LaY3Se6 (Fdd2)

LaY3Se6 was modelled from Sc2Se3 (Fddd) by replacing Sc by La, then replacing 75% of the La by Y in an ordered pattern.

Structure relaxed by HSE06 in our DFT code. Also run on that structure: the hybrid DSH (VASP). Relaxed separately: r2SCAN (our DFT code) and the machine-learned potential PET-OMAD-S.

Computing times, on virtual CPUs of a shared AMD EPYC server
Method | k-points | One run
HSE06 (our DFT code) | 2×2×2 | 75 s on 2 CPUs
r2SCAN (our DFT code) | 3×3×3 | 71 s on 2 CPUs
DSH (VASP) | 2×2×2 | not given
PET-OMAD-S | n/a | under 1 s on 1 CPU
One run is the wall time to compute the 20-atom cell from scratch, at fixed geometry with those k-points, plus any analysis of its bands, orbitals and charges, which differs between methods. One run of DSH (VASP) leaves out the run for its permittivity. Semilocal runs correct the energies, forces and stresses of HSE06 (our DFT code) for a coarse k-mesh, and a single run's time leaves them out.

DSH is the doubly screened hybrid on PBE, with full exact exchange at short range, a share 1/ε∞ at long range, and a range that follows from the valence electrons' density. By the cell's electronic permittivity in r2SCAN, 1/ε∞ is 16.4%. The HSE06 k-mesh is coarse, which can put its gap about 0.05 eV off.

data_LaY3Se6
_symmetry_space_group_name_H-M 'Fdd2'
_symmetry_Int_Tables_number 43
_cell_length_a 8.27
_cell_length_b 11.65
_cell_length_c 25.229
_cell_angle_alpha 90
_cell_angle_beta 90
_cell_angle_gamma 90
loop_
_atom_site_label
_atom_site_fract_x
_atom_site_fract_y
_atom_site_fract_z
La1 0 0 0.4149
Y1 0 0 0.5835
Y2 0 0 0.7522
Y3 0 0 0.2467
Se1 0.2415 0.0006 0.5033
Se2 0.007 0.2432 0.5772
Se3 0.262 0.0041 0.1708

La has 6 Se at 2.97 to 2.99 Å; Y has 6 Se at 2.84 to 2.96 Å.

Property | Method and value
Band gap (eV) | HSE06 gives 2.19, r2SCAN gives 1.79, DSH gives 2.68
Formation energy (eV/atom) | HSE06 gives −2.168, r2SCAN gives −2.208, PET-OMAD-S gives −1.862
Volume per atom (Å³) | HSE06 gives 30.38, r2SCAN gives 30.43, PET-OMAD-S gives 29.25
Bulk modulus (GPa) | PET-OMAD-S gives 36
Harmonic-mean electron mass (m_e) | r2SCAN gives 0.475
Harmonic-mean hole mass (m_e) | r2SCAN gives 0.63
Shear modulus (GPa) | PET-OMAD-S gives 18

In HSE06 the gap is indirect.

At 0 K, HSE06 finds no imaginary vibration at the zone centre. Its HSE06 energy of mixing from La2Se3 and Y2Se3 in the Fddd structure is +19 meV/atom.